Relaxed structures: TiAu

In TiAu, one Ti atom in 16 was replaced by Li, Ru or Pd. All runs used one cell of 32 atoms, in which the atoms and the lattice relaxed.

Li substituting for Ti in TiAu (P4/nmm), 1 in 16, relaxed in r2SCAN:
{"group": "I4mm", "cell": {"a": 9.444, "c": 12.066}, "sites": [["Au", "2a", 0, 0, 0.4451], ["Au", "2a", 0, 0, 0.9534], ["Au", "4b", 0, 0.5, 0.4424], ["Au", "8c", 0.2486, 0.2486, 0.4445], ["Au", "8d", 0, 0.2453, 0.2993], ["Au", "8d", 0, 0.248, 0.8078], ["Li", "2a", 0, 0, 0.1968], ["Ti", "2a", 0, 0, 0.694], ["Ti", "4b", 0, 0.5, 0.1938], ["Ti", "8c", 0.2468, 0.2468, 0.6945], ["Ti", "8d", 0, 0.2495, 0.5564], ["Ti", "8d", 0, 0.254, 0.057]]}

Li substituting for Ti in TiAu (P4/nmm), 1 in 16, relaxed in PBEsol:
{"group": "I4mm", "cell": {"a": 9.381, "c": 11.929}, "sites": [["Au", "2a", 0, 0, 0.4451], ["Au", "2a", 0, 0, 0.9522], ["Au", "4b", 0, 0.5, 0.442], ["Au", "8c", 0.2488, 0.2488, 0.4442], ["Au", "8d", 0, 0.2455, 0.3002], ["Au", "8d", 0, 0.248, 0.8078], ["Li", "2a", 0, 0, 0.1968], ["Ti", "2a", 0, 0, 0.6935], ["Ti", "4b", 0, 0.5, 0.1936], ["Ti", "8c", 0.2469, 0.2469, 0.6942], ["Ti", "8d", 0, 0.2497, 0.5566], ["Ti", "8d", 0, 0.2539, 0.0573]]}

Ru substituting for Ti in TiAu (P4/nmm), 1 in 16, relaxed in r2SCAN:
{"group": "I4mm", "cell": {"a": 9.411, "c": 12.118}, "sites": [["Au", "2a", 0, 0, 0.4455], ["Au", "2a", 0, 0, 0.9338], ["Au", "4b", 0, 0.5, 0.4466], ["Au", "8c", 0.2497, 0.2497, 0.946], ["Au", "8d", 0, 0.2463, 0.3046], ["Au", "8d", 0, 0.2523, 0.8069], ["Ru", "2a", 0, 0, 0.1622], ["Ti", "2a", 0, 0, 0.6933], ["Ti", "4b", 0, 0.5, 0.1938], ["Ti", "8c", 0.2469, 0.2469, 0.6959], ["Ti", "8d", 0, 0.2437, 0.0604], ["Ti", "8d", 0, 0.2504, 0.5572]]}

Ru substituting for Ti in TiAu (P4/nmm), 1 in 16, relaxed in PBEsol:
{"group": "I4mm", "cell": {"a": 9.357, "c": 11.962}, "sites": [["Au", "2a", 0, 0, 0.4443], ["Au", "2a", 0, 0, 0.9351], ["Au", "4b", 0, 0.5, 0.4459], ["Au", "8c", 0.2496, 0.2496, 0.9454], ["Au", "8d", 0, 0.247, 0.3051], ["Au", "8d", 0, 0.2518, 0.8072], ["Ru", "2a", 0, 0, 0.165], ["Ti", "2a", 0, 0, 0.6929], ["Ti", "4b", 0, 0.5, 0.1933], ["Ti", "8c", 0.247, 0.247, 0.6953], ["Ti", "8d", 0, 0.2441, 0.0608], ["Ti", "8d", 0, 0.2503, 0.5572]]}

Pd substituting for Ti in TiAu (P4/nmm), 1 in 16, relaxed in r2SCAN:
{"group": "I4mm", "cell": {"a": 9.43, "c": 12.112}, "sites": [["Au", "2a", 0, 0, 0.4476], ["Au", "2a", 0, 0, 0.9384], ["Au", "4b", 0, 0.5, 0.4439], ["Au", "8c", 0.2497, 0.2497, 0.4462], ["Au", "8d", 0, 0.2459, 0.3035], ["Au", "8d", 0, 0.2509, 0.8079], ["Pd", "2a", 0, 0, 0.1628], ["Ti", "2a", 0, 0, 0.6951], ["Ti", "4b", 0, 0.5, 0.1941], ["Ti", "8c", 0.2467, 0.2467, 0.6964], ["Ti", "8d", 0, 0.2501, 0.558], ["Ti", "8d", 0, 0.252, 0.058]]}

Pd substituting for Ti in TiAu (P4/nmm), 1 in 16, relaxed in PBEsol:
{"group": "I4mm", "cell": {"a": 9.371, "c": 11.966}, "sites": [["Au", "2a", 0, 0, 0.447], ["Au", "2a", 0, 0, 0.9391], ["Au", "4b", 0, 0.5, 0.4434], ["Au", "8c", 0.2498, 0.2498, 0.4456], ["Au", "8d", 0, 0.2465, 0.3043], ["Au", "8d", 0, 0.2505, 0.8079], ["Pd", "2a", 0, 0, 0.1652], ["Ti", "2a", 0, 0, 0.6944], ["Ti", "4b", 0, 0.5, 0.1937], ["Ti", "8c", 0.247, 0.247, 0.6957], ["Ti", "8d", 0, 0.2502, 0.558], ["Ti", "8d", 0, 0.2516, 0.0586]]}
